Relaxed structures: Ni3Cu

A uniaxial stress strained Ni3Cu along [110]. Positive strain is tensile. The atoms and the rest of the lattice relaxed, so that the only stress is the imposed one.

Ni3Cu (I4/mmm), -3% uniaxial strain along [110], spin-polarized, relaxed in PBE (VASP):
{"group": "Fmmm", "cell": {"a": 4.867, "b": 5.013, "c": 7.201}, "sites": [["Cu", "4a", 0, 0, 0], ["Ni", "4b", 0, 0, 0.5], ["Ni", "8f", 0.25, 0.25, 0.25]]}

Ni3Cu (I4/mmm), -1.5% uniaxial strain along [110], spin-polarized, relaxed in PBE (VASP):
{"group": "Fmmm", "cell": {"a": 4.943, "b": 5.015, "c": 7.137}, "sites": [["Cu", "4a", 0, 0, 0], ["Ni", "4b", 0, 0, 0.5], ["Ni", "8f", 0.25, 0.25, 0.25]]}

Ni3Cu (I4/mmm), +1.5% uniaxial strain along [110], spin-polarized, relaxed in PBE (VASP):
{"group": "Fmmm", "cell": {"a": 5.022, "b": 5.093, "c": 6.998}, "sites": [["Cu", "4a", 0, 0, 0], ["Ni", "4b", 0, 0, 0.5], ["Ni", "8f", 0.25, 0.25, 0.25]]}

Ni3Cu (I4/mmm), +3% uniaxial strain along [110], spin-polarized, relaxed in PBE (VASP):
{"group": "Fmmm", "cell": {"a": 5.027, "b": 5.168, "c": 6.923}, "sites": [["Cu", "4a", 0, 0, 0], ["Ni", "4b", 0, 0, 0.5], ["Ni", "8f", 0.25, 0.25, 0.25]]}

Ni3Cu (I4/mmm), +3% uniaxial strain along [110], other dimensions held, spin-polarized, relaxed in PBE (VASP):
{"group": "Fmmm", "cell": {"a": 5.018, "b": 5.168, "c": 7.069}, "sites": [["Cu", "4a", 0, 0, 0], ["Ni", "4b", 0, 0, 0.5], ["Ni", "8f", 0.25, 0.25, 0.25]]}
